Crystal record: La4As3P (Pm-3m)

La4As3P was built from LaP (Fm-3m) by replacing 75% of the P by As in an ordered pattern.

How was it computed?
Structure relaxed by PBEsol in the program VASP. Relaxed separately: the machine-learned potential PET-OMAD-S.

Computing times, on virtual CPUs of a shared Intel Xeon server
Method | k-points | One run
PBEsol (VASP) | 7×7×7 | 2.5 min on 1 CPU
PET-OMAD-S | n/a | under 1 s on 1 CPU
One run is the wall time to compute the 8-atom cell from scratch, at fixed geometry with those k-points, plus any analysis of its bands, orbitals and charges, which differs between methods.

The formation energy's elemental references include orthorhombic P. The thermal expansion is from quasi-harmonic theory to first order, for the perfect crystal. Against 85 measured crystals, PBEsol's mean coefficient was typically 8% off in insulators and 12% in metals, mostly too low, and one time in ten a quarter off or more. The phonons were computed in supercells, with k-meshes of their own. The learned potential's expansion is only a rough guide: typically 10% off PBEsol's, and at times a third or more. The heat capacity is that of harmonic phonons and any free electrons at the static lattice, with the work of expansion. Against 97 measured crystals, PBEsol's heat capacity was typically 1.5% off, and one time in ten 5% or more.

Where are the atoms?
data_La4As3P
_symmetry_space_group_name_H-M 'Pm-3m'
_symmetry_Int_Tables_number 221
_cell_length_a 6.077
_cell_length_b 6.077
_cell_length_c 6.077
_cell_angle_alpha 90
_cell_angle_beta 90
_cell_angle_gamma 90
loop_
_atom_site_label
_atom_site_fract_x
_atom_site_fract_y
_atom_site_fract_z
As1 0 0.5 0.5
P1 0 0 0
La1 0 0 0.5
La2 0.5 0.5 0.5

What is known of its stability?
At 0 K, PBEsol finds no imaginary vibration at the zone centre. Its PBEsol energy of mixing from LaP and LaAs in the Fm-3m structure is +6 meV/atom.

What does the calculation predict?
Formation energy (eV/atom): PBEsol gives −1.540, PET-OMAD-S gives −1.390
Volume per atom (Å³): PBEsol gives 28.06, PET-OMAD-S gives 28.50
Mean linear thermal expansion coefficient at 300 K (10⁻⁶/K): PBEsol gives 9.61, PET-OMAD-S gives 5.65
Heat capacity at constant pressure at 300 K (J/(K·mol of atoms)): PBEsol gives 24.3, PET-OMAD-S gives 24.4

It has no band gap in PBEsol. LDA in the program GPAW has no result, as it didn't converge within the allowed steps.